Relaxed structures: TiIrSi

One point defect at a time was put into TiIrSi: Ir-on-Si antisite; Ti vacancy. The perfect cell has 24 atoms. Its lattice was held, and the atoms relaxed.

TiIrSi (Pnma), relaxed in r2SCAN+D3(BJ)-ATM:
{"group": "Pnma", "cell": {"a": 6.239, "b": 3.841, "c": 7.182}, "sites": [["Ir", "4c", 0.1561, 0.25, 0.562], ["Si", "4c", 0.2278, 0.75, 0.3764], ["Ti", "4c", 0.0227, 0.25, 0.18]]}

A neutral Ir-on-Si antisite in TiIrSi (Pnma), 24-atom cell, relaxed in r2SCAN:
24
Lattice="-6.2556 3.8509 0 6.2556 3.8509 0 0 -3.8509 -7.2003" pbc="T T T"
Ir -2.163 0.963 -6.927
Ir 4.126 0.963 -6.75
Si -4.571 0.963 -6.311
Si 1.732 0.963 -6.308
Ti -0.173 -0.878 -5.813
Ti -0.173 2.804 -5.813
Ti -3.237 2.893 -4.895
Ti 3.019 2.883 -4.895
Ir -1.63 0.963 -4.485
Si 4.855 0.963 -4.482
Ir 0.946 0.963 -4.063
Ir 0.955 4.814 -4.085
Ir -0.9 -1.016 -3.053
Ir -0.9 2.942 -3.053
Si -4.77 2.868 -2.729
Si 1.485 2.908 -2.729
Ti -2.953 0.963 -2.365
Ti 3.28 0.963 -2.356
Ti 0.18 0.963 -1.346
Ti 0.132 4.814 -1.293
Si -1.737 2.861 -0.887
Si 4.518 2.915 -0.887
Ir -4.137 2.886 -0.44
Ir 2.118 2.89 -0.44

A neutral Ir-on-Si antisite in TiIrSi (Pnma), 24-atom cell, relaxed in PBEsol:
24
Lattice="-6.2085 3.842 0 6.2085 3.842 0 0 -3.842 -7.1805" pbc="T T T"
Ir -2.146 0.961 -6.903
Ir 4.09 0.961 -6.737
Si -4.538 0.961 -6.275
Si 1.694 0.961 -6.295
Ti -0.168 -0.884 -5.81
Ti -0.168 2.805 -5.81
Ti 2.99 2.837 -4.879
Ti -3.218 2.926 -4.879
Ir -1.645 0.961 -4.489
Si 4.816 0.961 -4.475
Ir 0.908 0.961 -4.044
Ir 0.959 4.803 -4.047
Ir -0.896 -1.006 -3.072
Ir -0.896 2.927 -3.072
Si -4.727 2.87 -2.714
Si 1.482 2.893 -2.714
Ti 3.256 0.961 -2.353
Ti -2.928 0.961 -2.34
Ti 0.183 0.961 -1.324
Ti 0.132 4.803 -1.282
Si -1.701 2.855 -0.892
Si 4.508 2.908 -0.892
Ir -4.099 2.883 -0.435
Ir 2.11 2.88 -0.435

A neutral Ir-on-Si antisite in TiIrSi (Pnma), 24-atom cell, relaxed in r2SCAN+D3(BJ)-ATM:
24
Lattice="-6.2386 3.8414 0 6.2386 3.8414 0 0 -3.8414 -7.1824" pbc="T T T"
Ir -2.157 0.96 -6.91
Ir 4.116 0.96 -6.735
Si -4.558 0.96 -6.291
Si 1.722 0.96 -6.293
Ti -0.172 -0.879 -5.802
Ti -0.172 2.799 -5.802
Ti -3.229 2.894 -4.881
Ti 3.01 2.868 -4.881
Ir -1.632 0.96 -4.476
Si 4.842 0.96 -4.471
Ir 0.94 0.96 -4.052
Ir 0.955 4.802 -4.07
Ir -0.898 -1.013 -3.048
Ir -0.898 2.933 -3.048
Si -4.755 2.863 -2.721
Si 1.483 2.899 -2.721
Ti -2.946 0.96 -2.354
Ti 3.271 0.96 -2.353
Ti 0.18 0.96 -1.338
Ti 0.132 4.802 -1.29
Si -1.729 2.854 -0.887
Si 4.509 2.908 -0.887
Ir -4.125 2.879 -0.439
Ir 2.113 2.883 -0.439

A neutral Ti vacancy in TiIrSi (Pnma), 24-atom cell, relaxed in r2SCAN:
23
Lattice="-6.2556 3.8509 0 6.2556 3.8509 0 0 -3.8509 -7.2003" pbc="T T T"
Ir -2.089 0.963 -6.75
Ir 4.161 0.963 -6.77
Si -4.534 0.963 -6.295
Si 1.764 0.963 -6.313
Ti -0.185 -0.821 -5.895
Ti -0.185 2.746 -5.895
Ti -3.264 2.904 -4.871
Ti 2.992 2.872 -4.871
Si 4.89 0.963 -4.551
Si -1.515 0.963 -4.286
Ir 1.015 4.814 -4.07
Ir 0.97 0.963 -4.045
Ir -0.92 -1.01 -3.159
Ir -0.92 2.936 -3.159
Si -4.769 2.83 -2.687
Si 1.486 2.946 -2.687
Ti 3.292 0.963 -2.337
Ti 0.092 0.963 -1.387
Ti 0.144 4.814 -1.287
Si -1.823 2.834 -0.987
Si 4.433 2.942 -0.987
Ir 2.103 2.846 -0.407
Ir -4.153 2.931 -0.407

A neutral Ti vacancy in TiIrSi (Pnma), 24-atom cell, relaxed in PBEsol:
23
Lattice="-6.2085 3.842 0 6.2085 3.842 0 0 -3.842 -7.1805" pbc="T T T"
Ir 4.122 0.961 -6.754
Ir -2.089 0.961 -6.733
Si -4.53 0.961 -6.282
Si 1.736 0.961 -6.284
Ti -0.182 -0.831 -5.887
Ti -0.182 2.752 -5.887
Ti -3.238 2.891 -4.865
Ti 2.971 2.872 -4.865
Si 4.834 0.961 -4.536
Si -1.515 0.961 -4.293
Ir 1 4.803 -4.05
Ir 0.965 0.961 -4.016
Ir -0.912 -1.005 -3.162
Ir -0.912 2.926 -3.162
Si -4.716 2.82 -2.676
Si 1.492 2.943 -2.676
Ti 3.263 0.961 -2.321
Ti 0.101 0.961 -1.376
Ti 0.136 4.803 -1.279
Si -1.787 2.831 -0.983
Si 4.422 2.932 -0.983
Ir 2.094 2.844 -0.401
Ir -4.114 2.919 -0.401

A neutral Ti vacancy in TiIrSi (Pnma), 24-atom cell, relaxed in r2SCAN+D3(BJ)-ATM:
23
Lattice="-6.2386 3.8414 0 6.2386 3.8414 0 0 -3.8414 -7.1824" pbc="T T T"
Ir 4.151 0.96 -6.755
Ir -2.084 0.96 -6.733
Si -4.525 0.96 -6.279
Si 1.756 0.96 -6.296
Ti -0.186 -0.822 -5.881
Ti -0.186 2.742 -5.881
Ti -3.254 2.899 -4.859
Ti 2.984 2.863 -4.859
Si 4.872 0.96 -4.537
Si -1.517 0.96 -4.275
Ir 1.014 4.802 -4.058
Ir 0.966 0.96 -4.034
Ir -0.917 -1.007 -3.151
Ir -0.917 2.927 -3.151
Si -4.752 2.822 -2.68
Si 1.487 2.94 -2.68
Ti 3.282 0.96 -2.333
Ti 0.092 0.96 -1.382
Ti 0.144 4.802 -1.285
Si -1.816 2.828 -0.986
Si 4.423 2.934 -0.986
Ir 2.098 2.84 -0.406
Ir -4.141 2.922 -0.406
